Relaxed structures: AgGe2As3

Films of AgGe2As3 with (010) faces were cut to different thicknesses. Each has the bulk's composition, and bare surfaces. Indices refer to the conventional cell of the ordered crystal (Cc). The in-plane lattice was held at the bulk's, and all atoms relaxed.

AgGe2As3 (Cc), relaxed in HSE06:
{"group": "Cc", "cell": {"a": 7.017, "b": 12.318, "c": 6.977, "beta": 108.02}, "sites": [["Ag", "4a", 0.002, 0.0773, 0.0099], ["As", "4a", 0.372, 0.2457, 0.6195], ["As", "4a", 0.3782, 0.4021, 0.1274], ["As", "4a", 0.3854, 0.0762, 0.1276], ["Ge", "4a", 0.0216, 0.4146, 0.0018], ["Ge", "4a", 0.4942, 0.2432, 0.9982]]}

The (010) surface of AgGe2As3 (Cc), 6.1 Å film, relaxed in r2SCAN:
12
Lattice="6.9843 0.0098 0 -2.1791 6.6745 0 0 0 17.1742" pbc="T T F"
As 0.08 2.674 6.39
As 2.343 5.805 6.382
Ge 2.267 3.477 6.935
Ag 6.784 0.198 6.981
As 3.731 2.399 8.502
Ge -0.842 3.186 8.594
Ge 1.56 6.528 8.581
As -0.85 5.731 8.672
Ge 6.849 0.145 10.239
Ag 2.203 3.53 10.193
As -0.059 2.463 10.793
As 2.483 6.016 10.784

The (010) surface of AgGe2As3 (Cc), 6.1 Å film, relaxed in PBEsol:
12
Lattice="6.9697 -0.0001 0 -2.184 6.6587 0 0 0 17.1742" pbc="T T F"
As 0.079 2.664 6.395
As 2.339 5.781 6.363
Ag 6.716 0.225 7.041
Ge 2.27 3.458 6.991
As 3.728 2.378 8.58
Ge -0.824 3.161 8.606
As -0.849 5.707 8.594
Ge 1.569 6.491 8.568
Ag 2.139 3.554 10.133
Ge 6.847 0.129 10.183
As -0.054 2.452 10.811
As 2.472 5.993 10.78

The (010) surface of AgGe2As3 (Cc), 12.2 Å film, relaxed in r2SCAN:
24
Lattice="6.9843 0.0098 0 -2.1791 6.6745 0 0 0 23.2854" pbc="T T F"
As 0.022 2.695 6.543
As 2.312 5.8 6.529
Ag 6.681 0.259 7.047
Ge 2.096 3.561 7.287
As 3.78 2.376 8.414
Ge 1.413 6.594 8.602
Ge -0.9 3.296 8.679
As -0.954 5.808 8.721
Ag 2.395 3.292 10.321
As 2.587 5.84 10.64
Ge 0.094 0.102 10.694
As 0.038 2.519 10.784
As 3.531 2.524 12.502
Ge 3.587 0.107 12.592
As -0.905 5.835 12.646
Ag 5.887 3.297 12.964
Ge 2.592 3.301 14.606
As 2.538 5.813 14.565
Ge -2.08 6.589 14.684
As 0.288 2.371 14.872
Ge 5.588 3.566 15.999
Ag 3.189 0.254 16.238
As 3.514 2.7 16.743
As -1.18 5.795 16.757

The (010) surface of AgGe2As3 (Cc), 12.2 Å film, relaxed in PBEsol (doubtful: this method may have relaxed the cell to another structure than the given one):
24
Lattice="6.9697 -0.0001 0 -2.184 6.6587 0 0 0 23.2854" pbc="T T F"
As 2.268 5.746 6.601
As -0.023 2.737 6.704
Ag 6.552 0.317 7.193
Ge 2.029 3.578 7.574
As 3.895 2.293 8.231
As -1.001 5.817 8.735
Ge 1.376 6.561 8.677
Ge -0.897 3.328 8.87
Ag 2.475 3.223 10.194
Ge 0.068 0.108 10.712
As 2.574 5.76 10.672
As 0.149 2.527 10.929
As 3.633 2.527 12.356
Ge 3.553 0.108 12.574
As -0.911 5.76 12.613
Ag -1.01 3.223 13.092
Ge 2.587 3.328 14.415
As 2.484 5.817 14.551
Ge -2.109 6.561 14.609
As 0.41 2.293 15.054
Ge 5.514 3.578 15.711
Ag 3.068 0.317 16.093
As 3.462 2.737 16.582
As -1.217 5.746 16.684

The (010) surface of AgGe2As3 (Cc), 12.2 Å film, relaxed in HSE06:
24
Lattice="6.9771 0.0084 0 -2.1783 6.6701 0 0 0 23.2854" pbc="T T F"
As 0.005 2.708 6.54
As 2.293 5.798 6.538
Ag 6.694 0.246 6.999
Ge 2.083 3.556 7.302
As 3.79 2.37 8.374
Ge 1.416 6.583 8.623
Ge -0.885 3.288 8.693
As -0.956 5.807 8.721
Ag 2.393 3.277 10.29
Ge 0.086 0.114 10.688
As 2.581 5.832 10.657
As 0.036 2.527 10.793
As 3.525 2.531 12.492
Ge 3.575 0.118 12.597
As -0.907 5.828 12.628
Ag 5.881 3.281 12.996
Ge 2.603 3.292 14.593
As 2.533 5.811 14.565
Ge -2.072 6.579 14.662
As 0.301 2.366 14.912
Ge 5.572 3.56 15.984
Ag 3.205 0.242 16.287
As 3.494 2.712 16.745
As -1.196 5.794 16.747

The (010) surface of AgGe2As3 (Cc), 18.3 Å film, relaxed in r2SCAN:
36
Lattice="6.9843 0.0098 0 -2.1791 6.6745 0 0 0 29.3966" pbc="T T F"
As 0.043 2.698 6.35
As 2.304 5.836 6.485
Ag 6.72 0.27 6.991
Ge 2.135 3.544 7.098
As 3.713 2.437 8.497
Ge -0.906 3.268 8.5
Ge 1.391 6.619 8.57
As -0.962 5.778 8.686
Ag 2.383 3.312 10.483
Ge 0.064 0.087 10.645
As 0.011 2.488 10.601
As 2.536 5.862 10.637
Ge 3.529 0.118 12.613
As 3.511 2.524 12.66
Ag 5.891 3.347 12.717
As -0.969 5.876 12.666
As 2.486 5.833 14.591
Ge 2.451 3.326 14.692
Ge -2.13 6.658 14.705
As 0.083 2.491 14.806
Ag 3.489 0.005 16.679
As 3.613 2.544 16.731
As -1.071 5.857 16.737
Ge -1.053 3.45 16.783
As 0.133 2.52 18.76
Ge 2.466 3.429 18.752
As 2.414 5.83 18.796
Ag 4.786 6.654 18.913
As 3.62 2.445 20.71
Ge -1.011 3.277 20.827
As -0.869 5.769 20.899
Ge 1.496 6.61 20.897
Ge 6.717 0.211 22.299
Ag 2.138 3.602 22.406
As -0.099 2.494 22.912
As 2.446 6.04 23.046

The (010) surface of AgGe2As3 (Cc), 18.3 Å film, relaxed in PBEsol:
36
Lattice="6.9697 -0.0001 0 -2.184 6.6587 0 0 0 29.3966" pbc="T T F"
As 0.069 2.67 6.432
As 2.318 5.784 6.543
Ag 6.672 0.275 7.117
Ge 2.131 3.519 7.287
As 3.771 2.377 8.563
Ge -0.871 3.266 8.569
Ge 1.394 6.567 8.617
As -0.968 5.77 8.735
Ag 2.357 3.297 10.415
Ge 0.065 0.09 10.697
As 0.014 2.504 10.693
As 2.528 5.813 10.678
Ge 3.507 0.13 12.615
As 3.467 2.549 12.597
As -0.985 5.853 12.717
Ag 5.825 3.344 12.754
As 2.449 5.844 14.599
Ge 0.029 0.012 14.741
Ge 2.422 3.341 14.655
As 0.056 2.515 14.798
Ag 3.432 0.015 16.642
As 3.592 2.524 16.679
Ge -1.07 3.459 16.781
As -1.109 5.879 16.8
As 0.136 2.483 18.719
Ge 2.458 3.419 18.699
As 2.406 5.833 18.704
Ag 4.75 6.626 18.982
As 3.609 2.44 20.662
Ge -0.999 3.237 20.779
As -0.806 5.706 20.834
Ge 1.521 6.596 20.827
Ge 6.708 0.19 22.109
Ag 2.095 3.605 22.28
As -0.075 2.454 22.854
As 2.462 5.999 22.965

The (010) surface of AgGe2As3 (Cc), 18.3 Å film, relaxed in HSE06:
36
Lattice="6.9771 0.0084 0 -2.1783 6.6701 0 0 0 29.3966" pbc="T T F"
As 0.023 2.712 6.394
As 2.309 5.818 6.537
Ag 6.723 0.27 6.965
Ge 2.098 3.543 7.187
As 3.746 2.381 8.403
Ge -0.898 3.262 8.548
Ge 1.387 6.579 8.615
As -0.98 5.782 8.705
Ag 2.422 3.292 10.377
As 0.039 2.521 10.626
Ge 0.052 0.12 10.667
As 2.54 5.855 10.671
Ge 3.51 0.13 12.618
As 3.487 2.533 12.631
Ag 5.868 3.346 12.741
As -0.978 5.879 12.671
As 2.479 5.832 14.58
Ge 2.453 3.315 14.673
Ge -2.124 6.646 14.723
As 0.08 2.493 14.817
Ag 3.468 0.007 16.656
As 3.599 2.548 16.726
Ge -1.068 3.46 16.778
As -1.091 5.863 16.765
As 0.141 2.516 18.725
Ge 2.452 3.459 18.729
As 2.438 5.86 18.771
Ag -2.156 6.623 19.02
As 3.598 2.451 20.692
Ge -1.012 3.24 20.782
Ge 1.502 6.601 20.849
As -0.832 5.712 20.994
Ge 6.676 0.213 22.209
Ag 2.146 3.601 22.432
As -0.09 2.479 22.86
As 2.423 6.051 23.003
